Relaxed structures from a DFT study of Fe on Ga's site in Ga2O3 (R-3c)

They can include metastable forms and reference structures, such as a clean host or a free molecule. Learned potentials proposed many of the starting structures, and made any amorphous part.

A periodic cell (FeGa31O48, charge -1, atomic moments summing to 3.9 μB), relaxed in r2SCAN:
80
Lattice="-4.9855 -8.6352 0 -9.971 0 0 -4.9855 -2.8784 -8.9624" pbc="T T T"
Ga -14.952 -8.633 -8.666
Ga -9.962 -8.636 -8.661
Ga -12.457 -4.323 -8.668
Ga -7.486 -4.311 -8.66
O -8.912 -9.988 -7.879
O -14.168 -4.526 -7.882
O -6.828 -2.726 -7.885
O -14 -10.062 -7.837
O -11.703 -8.754 -7.845
O -16.664 -8.744 -7.838
O -14.197 -7.083 -7.838
O -9.206 -7.053 -7.843
O -11.478 -5.767 -7.843
O -6.504 -5.756 -7.844
O -9.229 -4.445 -7.842
O -11.7 -2.754 -7.847
Fe -4.966 -2.896 -7.065
Ga -12.468 -7.202 -7.015
Ga -7.469 -7.198 -7.013
Ga -9.973 -2.87 -7.013
Ga -17.474 -10.084 -6.436
Ga -12.442 -10.097 -6.441
Ga -9.97 -5.76 -6.431
Ga -14.956 -5.728 -6.432
O -15.718 -10.204 -5.599
O -10.744 -10.185 -5.569
O -13.215 -8.518 -5.602
O -8.231 -8.5 -5.594
O -15.93 -7.191 -5.598
O -10.95 -7.195 -5.599
O -13.215 -5.891 -5.599
O -8.24 -5.894 -5.596
O -10.719 -4.196 -5.598
O -8.466 -2.882 -5.594
O -5.766 -4.244 -5.534
O -13.386 -2.868 -5.538
Ga -14.954 -8.637 -4.788
Ga -9.973 -8.642 -4.778
Ga -12.454 -4.317 -4.772
Ga -7.484 -4.326 -4.768
Ga -12.464 -7.197 -4.19
Ga -7.475 -7.202 -4.187
Ga -9.969 -2.874 -4.188
Ga -4.983 -2.888 -4.244
O -6.493 -8.638 -3.362
O -14.198 -7.325 -3.365
O -9.216 -7.323 -3.365
O -11.7 -5.628 -3.367
O -8.992 -4.322 -3.363
O -4 -4.313 -3.355
O -6.714 -3.012 -3.354
O -9.212 -1.308 -3.361
O -4.236 -1.315 -3.359
O -11.489 -8.627 -3.349
O -6.73 -5.647 -3.333
O -11.687 -3.005 -3.336
Ga -9.969 -5.76 -2.533
Ga -4.977 -5.754 -2.537
Ga -7.473 -1.449 -2.539
Ga -2.499 -1.437 -2.537
Ga -9.981 -8.639 -1.953
Ga -12.457 -4.308 -1.951
Ga -14.953 -8.637 -1.938
Ga -7.468 -4.328 -1.949
O -13.211 -8.768 -1.126
O -8.251 -8.767 -1.149
O -10.732 -7.068 -1.126
O -5.735 -7.065 -1.125
O -8.456 -5.764 -1.12
O -13.43 -5.743 -1.147
O -5.735 -4.45 -1.117
O -10.718 -4.446 -1.125
O -8.227 -2.766 -1.141
O -3.249 -2.749 -1.117
O -10.953 -1.441 -1.123
O -5.965 -1.445 -1.119
Ga -12.468 -7.181 -0.291
Ga -7.479 -7.212 -0.294
Ga -9.96 -2.878 -0.293
Ga -4.982 -2.881 -0.295

A periodic cell (FeGa31O48, charge +1, atomic moments summing to 2 μB), relaxed in r2SCAN:
80
Lattice="-4.9855 -8.6352 0 -9.971 0 0 -4.9855 -2.8784 -8.9624" pbc="T T T"
Ga -14.953 -8.636 -8.676
Ga -9.984 -8.643 -8.668
Ga -12.467 -4.3 -8.664
Ga -7.459 -4.313 -8.665
O -13.953 -10.084 -7.858
O -16.711 -8.775 -7.858
O -14.201 -7.04 -7.855
O -9.072 -10.137 -7.783
O -11.718 -8.773 -7.848
O -9.222 -7.077 -7.844
O -6.487 -5.759 -7.844
O -11.49 -5.745 -7.844
O -9.198 -4.448 -7.844
O -14.233 -4.347 -7.785
O -6.631 -2.756 -7.82
O -11.707 -2.737 -7.845
Ga -12.46 -7.192 -7.022
Ga -7.484 -7.197 -7.022
Ga -9.962 -2.884 -7.02
Fe -4.974 -2.878 -6.887
Ga -17.428 -10.076 -6.436
Ga -12.469 -10.073 -6.44
Ga -14.968 -5.782 -6.427
Ga -9.967 -5.758 -6.431
O -15.705 -10.207 -5.609
O -10.702 -10.237 -5.632
O -13.217 -8.509 -5.611
O -8.232 -8.52 -5.616
O -15.941 -7.209 -5.606
O -10.949 -7.202 -5.608
O -13.227 -5.883 -5.616
O -8.226 -5.886 -5.607
O -10.728 -4.19 -5.608
O -5.72 -4.166 -5.623
O -13.463 -2.878 -5.618
O -8.452 -2.876 -5.611
Ga -14.951 -8.64 -4.773
Ga -9.951 -8.623 -4.775
Ga -12.453 -4.343 -4.772
Ga -7.495 -4.307 -4.777
Ga -12.46 -7.209 -4.19
Ga -7.469 -7.193 -4.188
Ga -9.976 -2.874 -4.189
Ga -4.982 -2.885 -4.119
O -11.468 -8.654 -3.388
O -6.495 -8.636 -3.362
O -14.195 -7.325 -3.362
O -9.202 -7.327 -3.362
O -11.713 -5.64 -3.359
O -6.716 -5.609 -3.386
O -8.992 -4.308 -3.361
O -4.002 -4.334 -3.364
O -11.719 -3.013 -3.381
O -6.727 -2.998 -3.364
O -9.214 -1.31 -3.357
O -4.215 -1.31 -3.368
Ga -9.967 -5.759 -2.548
Ga -4.993 -5.767 -2.535
Ga -7.479 -1.427 -2.531
Ga -2.477 -1.447 -2.531
Ga -14.954 -8.635 -1.946
Ga -9.953 -8.643 -1.947
Ga -12.472 -4.333 -1.943
Ga -7.482 -4.301 -1.945
O -13.217 -8.758 -1.118
O -8.215 -8.769 -1.107
O -10.709 -7.075 -1.132
O -5.744 -7.066 -1.125
O -13.452 -5.78 -1.095
O -8.461 -5.739 -1.129
O -10.736 -4.464 -1.128
O -5.743 -4.445 -1.131
O -3.244 -2.759 -1.125
O -8.247 -2.729 -1.095
O -10.943 -1.447 -1.124
O -5.963 -1.437 -1.125
Ga -12.431 -7.207 -0.319
Ga -7.482 -7.176 -0.328
Ga -9.994 -2.898 -0.32
Ga -4.982 -2.879 -0.299

A periodic cell (FeGa31O48, charge +1, atomic moments summing to 3.9 μB), relaxed in r2SCAN:
80
Lattice="-4.9855 -8.6352 0 -9.971 0 0 -4.9855 -2.8784 -8.9624" pbc="T T T"
Ga -14.962 -8.63 -8.669
Ga -9.997 -8.634 -8.684
Ga -12.445 -4.298 -8.688
Ga -7.483 -4.322 -8.674
O -13.987 -10.068 -7.851
O -14.203 -7.022 -7.855
O -9.054 -10.144 -7.807
O -16.715 -8.783 -7.847
O -11.719 -8.761 -7.846
O -9.224 -7.081 -7.844
O -6.48 -5.755 -7.845
O -11.492 -5.742 -7.848
O -9.215 -4.452 -7.846
O -14.211 -4.32 -7.799
O -11.714 -2.737 -7.835
O -6.739 -2.748 -7.844
Ga -12.459 -7.184 -7.02
Ga -7.484 -7.201 -7.023
Ga -9.965 -2.885 -7.016
Fe -4.997 -2.87 -6.968
Ga -17.419 -10.093 -6.392
Ga -12.488 -10.063 -6.45
Ga -14.963 -5.784 -6.421
Ga -9.965 -5.757 -6.429
O -10.707 -10.235 -5.651
O -15.687 -10.211 -5.595
O -13.22 -8.5 -5.612
O -8.235 -8.52 -5.619
O -15.937 -7.209 -5.607
O -10.948 -7.201 -5.61
O -13.223 -5.878 -5.614
O -8.22 -5.886 -5.611
O -10.715 -4.193 -5.598
O -5.716 -4.168 -5.632
O -8.445 -2.875 -5.608
O -13.407 -2.866 -5.528
Ga -14.948 -8.639 -4.767
Ga -9.952 -8.625 -4.781
Ga -12.441 -4.332 -4.76
Ga -7.487 -4.31 -4.774
Ga -12.459 -7.203 -4.192
Ga -7.469 -7.197 -4.189
Ga -9.968 -2.877 -4.178
Ga -4.949 -2.889 -4.147
O -11.469 -8.654 -3.395
O -6.493 -8.638 -3.362
O -14.193 -7.328 -3.361
O -9.203 -7.323 -3.37
O -11.708 -5.64 -3.358
O -6.712 -5.615 -3.386
O -8.983 -4.311 -3.353
O -6.708 -3.004 -3.375
O -9.207 -1.31 -3.354
O -4.223 -1.304 -3.366
O -4.002 -4.341 -3.348
O -11.693 -3.018 -3.338
Ga -9.964 -5.762 -2.544
Ga -4.992 -5.771 -2.535
Ga -7.471 -1.436 -2.544
Ga -2.481 -1.446 -2.537
Ga -9.957 -8.644 -1.957
Ga -14.952 -8.637 -1.944
Ga -12.475 -4.334 -1.941
Ga -7.482 -4.308 -1.946
O -13.209 -8.756 -1.121
O -8.227 -8.773 -1.125
O -10.709 -7.079 -1.134
O -5.751 -7.071 -1.123
O -13.454 -5.78 -1.09
O -8.461 -5.746 -1.123
O -10.74 -4.476 -1.119
O -5.747 -4.446 -1.129
O -3.248 -2.759 -1.12
O -8.249 -2.732 -1.1
O -10.942 -1.44 -1.109
O -5.965 -1.44 -1.133
Ga -12.426 -7.203 -0.317
Ga -7.494 -7.193 -0.314
Ga -10.001 -2.907 -0.334
Ga -4.986 -2.88 -0.3

A periodic cell (FeGa31O48, charge +3), relaxed in r2SCAN:
80
Lattice="-4.9855 -8.6352 0 -9.971 0 0 -4.9855 -2.8784 -8.9624" pbc="T T T"
Ga -14.956 -8.635 -8.672
Ga -10.013 -8.613 -8.702
Ga -7.479 -4.368 -8.707
Ga -12.422 -4.294 -8.7
O -13.927 -10.086 -7.865
O -16.724 -8.793 -7.864
O -9.23 -7.081 -7.856
O -14.21 -7.019 -7.867
O -6.466 -5.761 -7.85
O -11.487 -5.738 -7.856
O -9.194 -4.45 -7.857
O -9.145 -10.189 -7.784
O -11.726 -8.787 -7.846
O -14.211 -4.26 -7.764
O -6.53 -2.823 -7.784
O -11.718 -2.719 -7.849
Ga -12.463 -7.171 -7.028
Ga -7.499 -7.206 -7.033
Ga -9.949 -2.888 -7.036
Fe -4.984 -2.881 -6.952
Ga -17.386 -10.081 -6.416
Ga -12.49 -10.01 -6.409
Ga -14.992 -5.808 -6.415
Ga -9.971 -5.759 -6.429
O -8.414 -2.876 -5.655
O -10.721 -10.257 -5.632
O -15.671 -10.211 -5.613
O -13.237 -8.469 -5.609
O -8.249 -8.544 -5.649
O -15.961 -7.227 -5.612
O -10.961 -7.202 -5.616
O -13.242 -5.856 -5.645
O -8.224 -5.893 -5.621
O -10.726 -4.176 -5.621
O -5.701 -4.158 -5.64
O -13.493 -2.859 -5.644
Ga -14.958 -8.635 -4.76
Ga -9.958 -8.625 -4.787
Ga -12.46 -4.331 -4.785
Ga -7.491 -4.315 -4.785
Ga -12.464 -7.202 -4.191
Ga -7.473 -7.191 -4.192
Ga -9.981 -2.876 -4.191
Ga -4.99 -2.878 -4.115
O -11.477 -8.651 -3.391
O -6.5 -8.638 -3.358
O -14.201 -7.322 -3.355
O -9.202 -7.334 -3.376
O -11.723 -5.634 -3.375
O -6.715 -5.612 -3.392
O -8.992 -4.3 -3.378
O -4.005 -4.327 -3.373
O -11.725 -3.01 -3.391
O -6.733 -3.005 -3.37
O -9.213 -1.31 -3.36
O -4.222 -1.304 -3.371
Ga -9.971 -5.756 -2.578
Ga -4.995 -5.76 -2.553
Ga -7.479 -1.432 -2.551
Ga -2.485 -1.448 -2.556
Ga -14.959 -8.635 -1.951
Ga -9.942 -8.649 -1.959
Ga -12.486 -4.34 -1.959
Ga -7.488 -4.286 -1.96
O -8.193 -8.769 -1.089
O -13.229 -8.739 -1.095
O -10.675 -7.079 -1.143
O -5.763 -7.087 -1.093
O -13.467 -5.791 -1.09
O -8.479 -5.707 -1.144
O -10.759 -4.489 -1.142
O -5.751 -4.449 -1.143
O -3.246 -2.759 -1.142
O -8.253 -2.71 -1.089
O -10.924 -1.445 -1.094
O -5.962 -1.435 -1.139
Ga -12.384 -7.188 -0.369
Ga -7.525 -7.129 -0.371
Ga -10.004 -2.949 -0.371
Ga -4.986 -2.882 -0.31

A periodic cell (FeGa31O48, charge +3, atomic moments summing to 3.8 μB), relaxed in r2SCAN:
80
Lattice="-4.9855 -8.6352 0 -9.971 0 0 -4.9855 -2.8784 -8.9624" pbc="T T T"
Ga -14.954 -8.636 -8.665
Ga -10 -8.641 -8.685
Ga -12.447 -4.293 -8.684
Ga -7.458 -4.345 -8.679
O -13.936 -10.09 -7.862
O -16.723 -8.786 -7.861
O -14.203 -7.027 -7.861
O -9.107 -10.178 -7.765
O -11.721 -8.783 -7.846
O -9.226 -7.086 -7.847
O -6.468 -5.761 -7.845
O -11.489 -5.737 -7.844
O -9.189 -4.449 -7.846
O -14.224 -4.292 -7.764
O -6.567 -2.802 -7.768
O -11.714 -2.725 -7.841
Ga -12.459 -7.185 -7.028
Ga -7.486 -7.198 -7.027
Ga -9.957 -2.886 -7.03
Fe -4.981 -2.881 -6.901
Ga -17.408 -10.074 -6.423
Ga -12.481 -10.039 -6.425
Ga -14.97 -5.794 -6.423
Ga -9.971 -5.761 -6.428
O -15.689 -10.211 -5.61
O -10.717 -10.248 -5.618
O -13.226 -8.49 -5.609
O -8.237 -8.528 -5.623
O -15.947 -7.214 -5.609
O -10.953 -7.205 -5.612
O -13.231 -5.876 -5.624
O -8.225 -5.889 -5.613
O -10.73 -4.185 -5.61
O -5.706 -4.163 -5.619
O -13.485 -2.865 -5.619
O -8.437 -2.875 -5.63
Ga -14.952 -8.636 -4.762
Ga -9.952 -8.62 -4.778
Ga -12.461 -4.344 -4.777
Ga -7.498 -4.31 -4.776
Ga -12.459 -7.209 -4.189
Ga -7.466 -7.192 -4.188
Ga -9.977 -2.873 -4.186
Ga -4.987 -2.88 -4.096
O -11.462 -8.653 -3.388
O -6.494 -8.635 -3.357
O -14.196 -7.326 -3.358
O -9.197 -7.328 -3.365
O -11.716 -5.638 -3.362
O -6.715 -5.606 -3.389
O -8.993 -4.301 -3.366
O -4.003 -4.333 -3.361
O -11.726 -3.013 -3.391
O -6.736 -2.998 -3.363
O -9.215 -1.309 -3.357
O -4.21 -1.305 -3.36
Ga -9.967 -5.755 -2.558
Ga -4.998 -5.77 -2.538
Ga -7.481 -1.42 -2.536
Ga -2.471 -1.447 -2.537
Ga -14.953 -8.636 -1.937
Ga -9.943 -8.649 -1.946
Ga -12.486 -4.343 -1.944
Ga -7.483 -4.287 -1.947
O -8.196 -8.77 -1.084
O -13.216 -8.75 -1.11
O -10.686 -7.078 -1.131
O -5.756 -7.076 -1.112
O -13.463 -5.791 -1.085
O -8.471 -5.72 -1.135
O -10.752 -4.483 -1.135
O -5.748 -4.447 -1.131
O -3.245 -2.762 -1.126
O -8.253 -2.717 -1.086
O -10.938 -1.452 -1.112
O -5.96 -1.436 -1.128
Ga -12.406 -7.202 -0.346
Ga -7.501 -7.144 -0.349
Ga -10.002 -2.931 -0.347
Ga -4.987 -2.879 -0.303

A periodic cell (FeGa31O48, atomic moments summing to 4.8 μB), relaxed in r2SCAN:
80
Lattice="-4.9855 -8.6352 0 -9.971 0 0 -4.9855 -2.8784 -8.9624" pbc="T T T"
Ga -14.954 -8.636 -8.664
Ga -9.974 -8.627 -8.675
Ga -12.451 -4.32 -8.676
Ga -7.481 -4.327 -8.675
O -8.98 -10.056 -7.853
O -14.185 -4.463 -7.853
O -6.74 -2.751 -7.854
O -13.974 -10.073 -7.841
O -16.688 -8.764 -7.842
O -11.706 -8.764 -7.842
O -14.2 -7.069 -7.841
O -9.212 -7.065 -7.844
O -11.479 -5.759 -7.845
O -6.494 -5.758 -7.843
O -9.213 -4.446 -7.844
O -11.706 -2.748 -7.842
Fe -4.984 -2.88 -7.052
Ga -12.462 -7.195 -7.016
Ga -7.476 -7.199 -7.016
Ga -9.967 -2.879 -7.016
Ga -17.445 -10.08 -6.422
Ga -12.46 -10.072 -6.422
Ga -14.959 -5.759 -6.422
Ga -9.968 -5.759 -6.428
O -15.706 -10.207 -5.601
O -10.739 -10.193 -5.581
O -13.22 -8.505 -5.6
O -8.234 -8.511 -5.604
O -15.937 -7.201 -5.6
O -10.951 -7.195 -5.601
O -13.218 -5.886 -5.604
O -8.232 -5.891 -5.602
O -10.723 -4.192 -5.602
O -5.744 -4.209 -5.582
O -13.425 -2.876 -5.583
O -8.454 -2.881 -5.603
Ga -14.955 -8.637 -4.776
Ga -9.97 -8.633 -4.775
Ga -12.459 -4.32 -4.774
Ga -7.478 -4.322 -4.775
Ga -12.463 -7.196 -4.185
Ga -7.477 -7.199 -4.185
Ga -9.967 -2.88 -4.186
Ga -4.984 -2.878 -4.208
O -11.483 -8.631 -3.355
O -6.495 -8.637 -3.362
O -14.199 -7.324 -3.361
O -9.212 -7.324 -3.361
O -11.705 -5.628 -3.361
O -6.724 -5.632 -3.355
O -8.989 -4.319 -3.362
O -4.003 -4.316 -3.361
O -11.699 -3.008 -3.355
O -6.717 -3.009 -3.36
O -9.212 -1.309 -3.361
O -4.228 -1.311 -3.36
Ga -9.969 -5.758 -2.535
Ga -4.983 -5.755 -2.54
Ga -7.474 -1.442 -2.54
Ga -2.491 -1.441 -2.539
Ga -12.463 -4.319 -1.95
Ga -14.954 -8.637 -1.946
Ga -9.968 -8.639 -1.949
Ga -7.475 -4.319 -1.95
O -13.216 -8.765 -1.12
O -8.232 -8.767 -1.125
O -10.722 -7.071 -1.121
O -5.743 -7.07 -1.119
O -13.442 -5.757 -1.124
O -8.459 -5.754 -1.12
O -10.727 -4.454 -1.121
O -5.739 -4.449 -1.123
O -8.232 -2.753 -1.126
O -3.247 -2.753 -1.122
O -10.947 -1.443 -1.119
O -5.963 -1.442 -1.121
Ga -12.456 -7.193 -0.301
Ga -7.484 -7.194 -0.301
Ga -9.967 -2.889 -0.301
Ga -4.983 -2.88 -0.298

A periodic cell (FeGa31O48, charge +2, atomic moments summing to 2.9 μB), relaxed in r2SCAN:
80
Lattice="-4.9855 -8.6352 0 -9.971 0 0 -4.9855 -2.8784 -8.9624" pbc="T T T"
Ga -14.955 -8.637 -8.67
Ga -10.001 -8.634 -8.687
Ga -12.444 -4.293 -8.686
Ga -7.463 -4.348 -8.686
O -13.937 -10.091 -7.86
O -16.721 -8.785 -7.859
O -14.203 -7.027 -7.86
O -9.106 -10.175 -7.768
O -11.721 -8.782 -7.844
O -9.227 -7.085 -7.848
O -6.47 -5.762 -7.843
O -11.489 -5.738 -7.849
O -9.189 -4.45 -7.847
O -14.222 -4.295 -7.765
O -6.567 -2.803 -7.769
O -11.714 -2.726 -7.842
Ga -12.457 -7.182 -7.023
Ga -7.491 -7.199 -7.023
Ga -9.957 -2.891 -7.023
Fe -4.982 -2.88 -6.903
Ga -17.402 -10.071 -6.421
Ga -12.487 -10.039 -6.423
Ga -14.97 -5.797 -6.421
Ga -9.968 -5.759 -6.428
O -15.687 -10.209 -5.61
O -10.717 -10.247 -5.62
O -13.228 -8.488 -5.609
O -8.237 -8.53 -5.625
O -15.946 -7.214 -5.608
O -10.952 -7.204 -5.611
O -13.232 -5.875 -5.624
O -8.224 -5.888 -5.612
O -10.729 -4.185 -5.612
O -5.706 -4.162 -5.619
O -13.483 -2.865 -5.621
O -8.434 -2.874 -5.627
Ga -14.954 -8.637 -4.76
Ga -9.948 -8.617 -4.774
Ga -12.454 -4.347 -4.772
Ga -7.503 -4.31 -4.773
Ga -12.461 -7.207 -4.188
Ga -7.468 -7.193 -4.188
Ga -9.977 -2.874 -4.189
Ga -4.986 -2.879 -4.093
O -11.465 -8.654 -3.391
O -6.496 -8.637 -3.356
O -14.197 -7.325 -3.355
O -9.196 -7.329 -3.362
O -11.717 -5.64 -3.361
O -6.715 -5.606 -3.39
O -8.994 -4.302 -3.363
O -4.005 -4.334 -3.364
O -11.725 -3.014 -3.39
O -6.734 -2.998 -3.363
O -9.215 -1.309 -3.356
O -4.212 -1.306 -3.364
Ga -9.969 -5.758 -2.558
Ga -4.998 -5.769 -2.538
Ga -7.481 -1.421 -2.537
Ga -2.473 -1.45 -2.539
Ga -14.956 -8.636 -1.942
Ga -9.941 -8.646 -1.948
Ga -12.482 -4.34 -1.948
Ga -7.486 -4.289 -1.948
O -8.196 -8.768 -1.085
O -13.217 -8.749 -1.108
O -10.687 -7.079 -1.131
O -5.757 -7.077 -1.109
O -13.461 -5.79 -1.085
O -8.47 -5.72 -1.132
O -10.75 -4.481 -1.132
O -5.748 -4.448 -1.134
O -3.245 -2.762 -1.132
O -8.252 -2.718 -1.087
O -10.936 -1.451 -1.109
O -5.958 -1.436 -1.132
Ga -12.403 -7.201 -0.345
Ga -7.503 -7.144 -0.348
Ga -10.003 -2.93 -0.348
Ga -4.984 -2.881 -0.301

A periodic cell (FeGa75O114, charge +1, atomic moments summing to 3.9 μB), relaxed in r2SCAN:
190
Lattice="7.4783 10.0743 4.4812 12.4638 -1.4392 -4.4812 -4.9855 11.5135 -4.4812" pbc="T T T"
O 8.22 8.636 -7.796
O 5.727 10.2 -7.845
O 8.393 11.448 -7.804
Fe 7.467 10.087 -6.962
Ga 4.956 11.519 -6.457
Ga 7.473 7.176 -6.422
Ga 10.001 11.498 -6.393
O 9.21 4.457 -5.61
O 6.498 5.757 -5.602
O 11.48 5.761 -5.602
O 4.241 7.077 -5.608
O 9.208 7.083 -5.613
O 1.739 8.766 -5.601
O 6.748 8.791 -5.631
O 11.714 8.767 -5.601
O 4.013 10.078 -5.61
O 1.74 11.382 -5.606
O 6.74 11.354 -5.65
O 11.729 11.382 -5.596
O 4.231 13.076 -5.606
O 9.212 13.064 -5.611
O 6.5 14.38 -5.605
O 11.478 14.382 -5.607
O 9.214 15.691 -5.603
O 9.022 10.094 -5.529
Ga 7.479 4.315 -4.772
Ga 12.46 4.316 -4.778
Ga 0 8.638 -4.778
Ga 4.975 8.648 -4.771
Ga 9.992 8.627 -4.758
Ga 2.491 12.953 -4.777
Ga 7.494 12.965 -4.771
Ga 12.475 12.956 -4.772
Ga 9.969 17.265 -4.78
Ga 12.438 1.438 -4.203
Ga 4.984 5.76 -4.187
Ga 9.97 5.753 -4.187
Ga -2.481 10.094 -4.2
Ga 2.489 10.079 -4.188
Ga 12.474 10.074 -4.178
Ga 4.987 14.388 -4.189
Ga 9.979 14.393 -4.185
Ga 12.455 18.707 -4.196
Ga 7.514 10.072 -4.138
O 8.449 -0.004 -3.372
O 10.716 1.304 -3.364
O 8.233 3.007 -3.362
O 13.211 2.986 -3.362
O 5.964 4.322 -3.36
O 10.95 4.313 -3.365
O 3.251 5.631 -3.36
O 8.236 5.625 -3.362
O 13.217 5.618 -3.36
O 0.752 7.332 -3.359
O 5.756 7.339 -3.382
O 10.727 7.321 -3.36
O 3.479 8.641 -3.363
O 8.464 8.622 -3.352
O 13.445 8.629 -3.361
O -1.525 8.653 -3.362
O 0.755 9.946 -3.364
O 5.757 9.949 -3.381
O 3.251 11.642 -3.364
O 13.224 11.648 -3.359
O -1.743 11.655 -3.352
O 8.239 11.654 -3.36
O 5.975 12.934 -3.386
O 0.98 12.952 -3.36
O 10.956 12.954 -3.363
O -1.763 14.241 -3.362
O 3.252 14.261 -3.363
O 8.24 14.262 -3.363
O 13.227 14.271 -3.361
O 5.74 15.955 -3.358
O 10.732 15.963 -3.363
O 15.716 16.009 -3.373
O 8.46 17.267 -3.36
O 13.465 17.281 -3.363
O 10.727 18.578 -3.364
O 10.74 9.942 -3.344
Ga 4.987 2.881 -2.536
Ga 9.968 2.881 -2.536
Ga 14.947 2.871 -2.539
Ga -2.485 7.205 -2.537
Ga 2.493 7.198 -2.535
Ga 7.483 7.187 -2.527
Ga 12.464 7.19 -2.532
Ga 0.011 11.511 -2.531
Ga 4.985 11.51 -2.537
Ga 9.983 11.516 -2.528
Ga 14.958 11.515 -2.537
Ga 2.492 15.825 -2.538
Ga 7.478 15.832 -2.534
Ga 12.463 15.833 -2.537
Ga 9.964 20.142 -2.541
Ga 4.992 -0.002 -1.956
Ga 17.446 12.958 -1.951
Ga -0.013 17.263 -1.956
Ga 2.489 4.316 -1.942
Ga 7.478 4.315 -1.945
Ga 12.46 4.314 -1.948
Ga 0.003 8.639 -1.945
Ga 4.989 8.631 -1.944
Ga 9.974 8.633 -1.933
Ga 14.949 8.633 -1.949
Ga 2.497 12.952 -1.946
Ga 7.481 12.954 -1.941
Ga 12.466 12.955 -1.944
Ga 4.984 17.274 -1.94
Ga 9.973 17.27 -1.948
O 4.241 1.565 -1.121
O 1.505 2.861 -1.098
O 6.497 2.879 -1.119
O -0.76 4.186 -1.123
O 4.223 4.181 -1.114
O 9.216 4.184 -1.121
O 1.733 5.883 -1.12
O 6.721 5.886 -1.121
O 11.706 5.88 -1.117
O 16.695 5.882 -1.121
O 4.007 7.192 -1.124
O 8.991 7.192 -1.112
O 13.975 7.191 -1.121
O 1.739 8.502 -1.123
O 6.724 8.504 -1.121
O 11.708 8.498 -1.114
O 16.691 8.499 -1.128
O 4.235 10.202 -1.126
O 9.213 10.205 -1.119
O 14.199 10.204 -1.123
O 1.52 11.511 -1.12
O 6.499 11.512 -1.125
O 11.484 11.518 -1.116
O 16.465 11.519 -1.124
O 4.237 12.825 -1.127
O 9.217 12.825 -1.118
O 14.201 12.827 -1.12
O 1.744 14.521 -1.119
O 6.723 14.522 -1.122
O 11.708 14.526 -1.121
O 4.002 15.84 -1.113
O 8.991 15.834 -1.118
O 1.723 17.128 -1.126
O 6.72 17.145 -1.118
O 4.212 18.857 -1.096
O 6.494 20.155 -1.119
Ga 2.524 1.439 -0.311
Ga 4.983 5.753 -0.298
Ga 9.971 5.752 -0.289
Ga 2.498 10.07 -0.296
Ga 7.477 10.074 -0.294
Ga 12.464 10.073 -0.299
Ga 17.43 10.073 -0.314
Ga 4.986 14.396 -0.297
Ga 9.972 14.394 -0.292
Ga 2.461 18.687 -0.334
Ga 4.982 2.876 0.298
Ga 2.489 7.192 0.294
Ga 7.477 7.194 0.298
Ga 12.463 7.191 0.298
Ga 4.985 11.515 0.292
Ga 9.972 11.517 0.297
Ga 14.948 11.516 0.291
Ga 2.498 15.837 0.296
Ga 7.48 15.835 0.297
O 5.736 4.442 1.119
O 3.467 5.748 1.117
O 8.457 5.758 1.131
O 5.74 7.064 1.121
O 10.723 7.065 1.132
O 3.247 8.761 1.117
O 8.232 8.766 1.127
O 13.216 8.763 1.12
O 5.967 10.075 1.122
O 10.949 10.076 1.121
O 3.25 11.384 1.118
O 8.234 11.384 1.125
O 13.217 11.385 1.118
O 5.74 13.085 1.118
O 10.723 13.084 1.129
O 3.474 14.401 1.12
O 8.459 14.392 1.127
O 5.741 15.709 1.12
Ga 4.981 8.633 1.936
Ga 9.97 8.64 1.939
Ga 7.473 12.952 1.939
Ga 7.477 10.077 2.533
O 6.502 8.637 3.367
O 9.215 9.957 3.372
O 6.714 11.64 3.364
